Relaxed structures: Al2AsSb

In Al2AsSb, a fraction x of the As atoms was replaced by P. Every composition used one cell of 12 atoms with 3 of these sites, and the atoms and the lattice relaxed.

Al2AsSb (Cm), relaxed in PBEsol (VASP):
{"group": "Cm", "cell": {"a": 7.253, "b": 4.188, "c": 7.272, "beta": 109.4}, "sites": [["Al", "2a", 0.1193, 0.5, 0.858], ["Al", "2a", 0.1303, 0, 0.3909], ["As", "2a", 0.4995, 0, 0.4985], ["Sb", "2a", 0.0009, 0, 0.0027]]}

Al6As2PSb3 (Cm), relaxed in PBEsol (VASP):
{"group": "Cm", "cell": {"a": 7.205, "b": 12.481, "c": 7.23, "beta": 109.38}, "sites": [["Al", "2a", 0.2829, 0, 0.8483], ["Al", "2a", 0.3053, 0.5, 0.3937], ["Al", "4b", 0.2861, 0.3331, 0.8586], ["Al", "4b", 0.2941, 0.162, 0.3931], ["As", "4b", 0.1662, 0.3329, 0.4981], ["P", "2a", 0.1659, 0, 0.4985], ["Sb", "2a", 0.1665, 0.5, 0.0033], ["Sb", "4b", 0.1683, 0.1652, 0.0033]]}

Al6AsP2Sb3 (Cm), relaxed in PBEsol (VASP):
{"group": "Cm", "cell": {"a": 7.157, "b": 12.398, "c": 7.19, "beta": 109.36}, "sites": [["Al", "2a", 0.3756, 0.5, 0.6046], ["Al", "2a", 0.3805, 0, 0.1408], ["Al", "4b", 0.3642, 0.1713, 0.6041], ["Al", "4b", 0.3836, 0.3336, 0.1511], ["As", "2a", 0.0005, 0.5, 0.5022], ["P", "4b", 0.0007, 0.1662, 0.5017], ["Sb", "2a", 0.4974, 0.5, 0.9961], ["Sb", "4b", 0.4994, 0.1681, 0.9962]]}

Al2PSb (Cm), relaxed in PBEsol (VASP):
{"group": "Cm", "cell": {"a": 7.11, "b": 4.105, "c": 7.152, "beta": 109.34}, "sites": [["Al", "2a", 0.3672, 0.5, 0.6018], ["Al", "2a", 0.3835, 0, 0.1506], ["P", "2a", 0.0006, 0.5, 0.502], ["Sb", "2a", 0.4986, 0.5, 0.9956]]}
